Relaxed structures: SrPdH4

Shear strain was applied to SrPdH4 between [001] and [100]. The strain is the decrease of the right angle between them, in hundredths of a radian. Indices refer to the conventional cell of the ordered crystal (Immm). Only the atoms relaxed in the strained cells.

SrPdH4 (Immm), relaxed in LDA (VASP):
{"group": "Immm", "cell": {"a": 4.07, "b": 4.88, "c": 6.882}, "sites": [["H", "8l", 0, 0.2434, 0.337], ["Pd", "2c", 0, 0, 0.5], ["Sr", "2a", 0, 0, 0]]}

SrPdH4 (Immm), relaxed in vdW-DF2 (VASP):
{"group": "Immm", "cell": {"a": 4.268, "b": 5.159, "c": 7.214}, "sites": [["H", "8l", 0, 0.2339, 0.3405], ["Pd", "2c", 0, 0, 0.5], ["Sr", "2a", 0, 0, 0]]}

SrPdH4 (Immm), relaxed in r2SCAN+rVV10 (VASP):
{"group": "Immm", "cell": {"a": 4.146, "b": 5.002, "c": 7.01}, "sites": [["H", "8l", 0, 0.2371, 0.3397], ["Pd", "2c", 0, 0, 0.5], ["Sr", "2a", 0, 0, 0]]}

SrPdH4 (Immm), relaxed in HSE06 (our DFT code):
{"group": "Immm", "cell": {"a": 4.178, "b": 5.065, "c": 7.067}, "sites": [["H", "8l", 0, 0.2338, 0.3413], ["Pd", "2c", 0, 0, 0.5], ["Sr", "2a", 0, 0, 0]]}

SrPdH4 (Immm), relaxed in HSEsol (our DFT code):
{"group": "Immm", "cell": {"a": 4.123, "b": 4.983, "c": 6.979}, "sites": [["H", "8l", 0, 0.237, 0.3399], ["Pd", "2c", 0, 0, 0.5], ["Sr", "2a", 0, 0, 0]]}

SrPdH4 (Immm), +1.5% shear strain between [001] and [100], relaxed in r2SCAN (our DFT code):
{"group": "C2/m", "cell": {"a": 8.145, "b": 5.032, "c": 4.174, "beta": 119.96}, "sites": [["H", "8j", 0.1593, 0.2648, 0.6612], ["Pd", "2d", 0, 0.5, 0.5], ["Sr", "2a", 0, 0, 0]]}

SrPdH4 (Immm), +1.5% shear strain between [001] and [100], relaxed in PBEsol (our DFT code):
{"group": "C2/m", "cell": {"a": 8.033, "b": 4.955, "c": 4.117, "beta": 119.96}, "sites": [["H", "8j", 0.1615, 0.2597, 0.6625], ["Pd", "2d", 0, 0.5, 0.5], ["Sr", "2a", 0, 0, 0]]}

SrPdH4 (Immm), +1.5% shear strain between [001] and [100], relaxed in LDA (VASP):
{"group": "C2/m", "cell": {"a": 7.943, "b": 4.881, "c": 4.069, "beta": 119.95}, "sites": [["H", "8j", 0.163, 0.2567, 0.6636], ["Pd", "2d", 0, 0.5, 0.5], ["Sr", "2a", 0, 0, 0]]}

SrPdH4 (Immm), +1.5% shear strain between [001] and [100], relaxed in vdW-DF2 (VASP):
{"group": "C2/m", "cell": {"a": 8.33, "b": 5.159, "c": 4.267, "beta": 119.95}, "sites": [["H", "8j", 0.1594, 0.2662, 0.6627], ["Pd", "2d", 0, 0.5, 0.5], ["Sr", "2a", 0, 0, 0]]}

SrPdH4 (Immm), +1.5% shear strain between [001] and [100], relaxed in r2SCAN+rVV10 (VASP):
{"group": "C2/m", "cell": {"a": 8.091, "b": 5.002, "c": 4.146, "beta": 119.96}, "sites": [["H", "8j", 0.1603, 0.2629, 0.6618], ["Pd", "2d", 0, 0.5, 0.5], ["Sr", "2a", 0, 0, 0]]}

SrPdH4 (Immm), +1.5% shear strain between [001] and [100], relaxed in HSE06 (our DFT code):
{"group": "C2/m", "cell": {"a": 8.157, "b": 5.065, "c": 4.177, "beta": 119.94}, "sites": [["H", "8j", 0.1587, 0.2663, 0.661], ["Pd", "2d", 0, 0.5, 0.5], ["Sr", "2a", 0, 0, 0]]}

SrPdH4 (Immm), +1.5% shear strain between [001] and [100], relaxed in HSEsol (our DFT code):
{"group": "C2/m", "cell": {"a": 8.053, "b": 4.983, "c": 4.124, "beta": 119.94}, "sites": [["H", "8j", 0.1601, 0.263, 0.6618], ["Pd", "2d", 0, 0.5, 0.5], ["Sr", "2a", 0, 0, 0]]}

SrPdH4 (Immm), +3% shear strain between [001] and [100], relaxed in r2SCAN (our DFT code):
{"group": "C2/m", "cell": {"a": 8.091, "b": 5.032, "c": 4.174, "beta": 119.32}, "sites": [["H", "8j", 0.1592, 0.2649, 0.663], ["Pd", "2d", 0, 0.5, 0.5], ["Sr", "2a", 0, 0, 0]]}

SrPdH4 (Immm), +3% shear strain between [001] and [100], relaxed in PBEsol (our DFT code):
{"group": "C2/m", "cell": {"a": 7.98, "b": 4.955, "c": 4.117, "beta": 119.32}, "sites": [["H", "8j", 0.1616, 0.2598, 0.6636], ["Pd", "2d", 0, 0.5, 0.5], ["Sr", "2a", 0, 0, 0]]}

SrPdH4 (Immm), +3% shear strain between [001] and [100], relaxed in LDA (VASP):
{"group": "C2/m", "cell": {"a": 7.89, "b": 4.881, "c": 4.069, "beta": 119.31}, "sites": [["H", "8j", 0.163, 0.2568, 0.6642], ["Pd", "2d", 0, 0.5, 0.5], ["Sr", "2a", 0, 0, 0]]}

SrPdH4 (Immm), +3% shear strain between [001] and [100], relaxed in vdW-DF2 (VASP):
{"group": "C2/m", "cell": {"a": 8.275, "b": 5.159, "c": 4.267, "beta": 119.31}, "sites": [["H", "8j", 0.1594, 0.2663, 0.6658], ["Pd", "2d", 0, 0.5, 0.5], ["Sr", "2a", 0, 0, 0]]}

SrPdH4 (Immm), +3% shear strain between [001] and [100], relaxed in r2SCAN+rVV10 (VASP):
{"group": "C2/m", "cell": {"a": 8.038, "b": 5.002, "c": 4.147, "beta": 119.32}, "sites": [["H", "8j", 0.1603, 0.263, 0.6634], ["Pd", "2d", 0, 0.5, 0.5], ["Sr", "2a", 0, 0, 0]]}

SrPdH4 (Immm), +3% shear strain between [001] and [100], relaxed in HSE06 (our DFT code):
{"group": "C2/m", "cell": {"a": 8.103, "b": 5.065, "c": 4.178, "beta": 119.3}, "sites": [["H", "8j", 0.1587, 0.2664, 0.6633], ["Pd", "2d", 0, 0.5, 0.5], ["Sr", "2a", 0, 0, 0]]}

SrPdH4 (Immm), +3% shear strain between [001] and [100], relaxed in HSEsol (our DFT code):
{"group": "C2/m", "cell": {"a": 8.0, "b": 4.983, "c": 4.124, "beta": 119.3}, "sites": [["H", "8j", 0.1601, 0.2631, 0.6634], ["Pd", "2d", 0, 0.5, 0.5], ["Sr", "2a", 0, 0, 0]]}

SrPdH4 (Immm), +4.5% shear strain between [001] and [100], relaxed in r2SCAN (our DFT code):
{"group": "C2/m", "cell": {"a": 8.037, "b": 5.032, "c": 4.175, "beta": 118.68}, "sites": [["H", "8j", 0.1592, 0.2651, 0.6649], ["Pd", "2d", 0, 0.5, 0.5], ["Sr", "2a", 0, 0, 0]]}

SrPdH4 (Immm), +4.5% shear strain between [001] and [100], relaxed in PBEsol (our DFT code):
{"group": "C2/m", "cell": {"a": 7.927, "b": 4.955, "c": 4.118, "beta": 118.68}, "sites": [["H", "8j", 0.1616, 0.2599, 0.6646], ["Pd", "2d", 0, 0.5, 0.5], ["Sr", "2a", 0, 0, 0]]}

SrPdH4 (Immm), +4.5% shear strain between [001] and [100], relaxed in LDA (VASP):
{"group": "C2/m", "cell": {"a": 7.838, "b": 4.881, "c": 4.07, "beta": 118.67}, "sites": [["H", "8j", 0.1631, 0.257, 0.6647], ["Pd", "2d", 0, 0.5, 0.5], ["Sr", "2a", 0, 0, 0]]}

SrPdH4 (Immm), +4.5% shear strain between [001] and [100], relaxed in vdW-DF2 (VASP):
{"group": "C2/m", "cell": {"a": 8.22, "b": 5.159, "c": 4.268, "beta": 118.67}, "sites": [["H", "8j", 0.1593, 0.2665, 0.6689], ["Pd", "2d", 0, 0.5, 0.5], ["Sr", "2a", 0, 0, 0]]}

SrPdH4 (Immm), +4.5% shear strain between [001] and [100], relaxed in r2SCAN+rVV10 (VASP):
{"group": "C2/m", "cell": {"a": 7.985, "b": 5.002, "c": 4.147, "beta": 118.68}, "sites": [["H", "8j", 0.1603, 0.2632, 0.6648], ["Pd", "2d", 0, 0.5, 0.5], ["Sr", "2a", 0, 0, 0]]}

SrPdH4 (Immm), +4.5% shear strain between [001] and [100], relaxed in HSE06 (our DFT code):
{"group": "C2/m", "cell": {"a": 8.049, "b": 5.065, "c": 4.178, "beta": 118.66}, "sites": [["H", "8j", 0.1586, 0.2666, 0.6655], ["Pd", "2d", 0, 0.5, 0.5], ["Sr", "2a", 0, 0, 0]]}

SrPdH4 (Immm), +4.5% shear strain between [001] and [100], relaxed in HSEsol (our DFT code):
{"group": "C2/m", "cell": {"a": 7.947, "b": 4.983, "c": 4.125, "beta": 118.66}, "sites": [["H", "8j", 0.1601, 0.2632, 0.665], ["Pd", "2d", 0, 0.5, 0.5], ["Sr", "2a", 0, 0, 0]]}
